NbNi2Si3 (P-4m2)

NbNi2Si3 was derived from VNi2Si3 (P-4m2; itself made from NiSi2 by substitution) by replacing V by Nb.

Method
Our DFT code relaxed the cell in r2SCAN, with our DFT code's soft PAW datasets, plane waves to 500 eV, Gaussian smearing of 0.1 eV. A copy was also relaxed with the hybrid HSE06 (our DFT code) and PBEsol (our DFT code).

Computing times, on virtual CPUs of a shared AMD EPYC server
Method | k-points | One run
r2SCAN (our DFT code) | 11×11×7 | 53 s on 1 CPU
PBEsol (our DFT code) | 11×11×7 | 33 s on 1 CPU
r2SCAN+rVV10 (our DFT code) | 11×11×7 | 29 s on 1 CPU
HSE06 (our DFT code) | 9×9×6 | 44 s on 4 CPUs
HISS (our DFT code) | 9×9×6 | 52 s on 4 CPUs
RPA@r2SCAN (VASP) | n/a | not given
One run is the wall time to compute the 6-atom cell from scratch, at fixed geometry with those k-points, plus any analysis of its bands, orbitals and charges, which differs between methods. The RPA's time for a cell covers about twenty starts of its program, on the primitive cell and several k-meshes, which count as one run.

The properties listed below are for a state with no moment on Ni. HSE06 tends to make a metal's bands too wide and its moments too large, so a GGA is often nearer to measurement. The density of states is a broadened average over interpolated bands, and can be 20% or more from the value at the Fermi level itself.

Properties
Property | r2SCAN | HSE06 | PBEsol
Formation energy (eV/atom) | −0.353 | −0.357 | −0.416
Volume per atom (Å³) | 14.17 | 14.04 | 14.06
Bulk modulus (GPa) | n/a | 178 | 164
Density of states at E_F (states/eV per atom) | 0.48 | 0.32 | 0.53
Shear modulus (GPa) | n/a | 65 | 65
Debye temperature from elasticity (K) | n/a | 463 | 464

It has no band gap in r2SCAN, and the states at the Fermi level are mainly Nb d and Ni d. It has none in HSE06 or HISS either. The machine-learned potential SevenNet-l3i5 disagrees on the shear modulus, giving 36 GPa.

Stability
At 0 K, r2SCAN finds no imaginary vibration at the zone centre. The RPA's numerical error is about 5 meV per atom in a crystal with a clear gap and 15 in one without, or at times three times that, so it doesn't resolve smaller differences. Its formation energies count from magnetic elements whose own energies can be 0.1 to 0.2 eV per atom off. In RPA@r2SCAN (VASP), at the r2SCAN geometry, this crystal's formation energy from the elements is −0.258 eV/atom.

Structure
The crystal is tetragonal, P-4m2 (No. 115), with a = 3.868 Å, c = 5.683 Å. Its sites are Si 1b (1/2, 1/2, 0), 1c (1/2, 1/2, 1/2), 1d (0, 0, 1/2); Nb 1a (0, 0, 0); Ni 2g (0, 1/2, 0.266).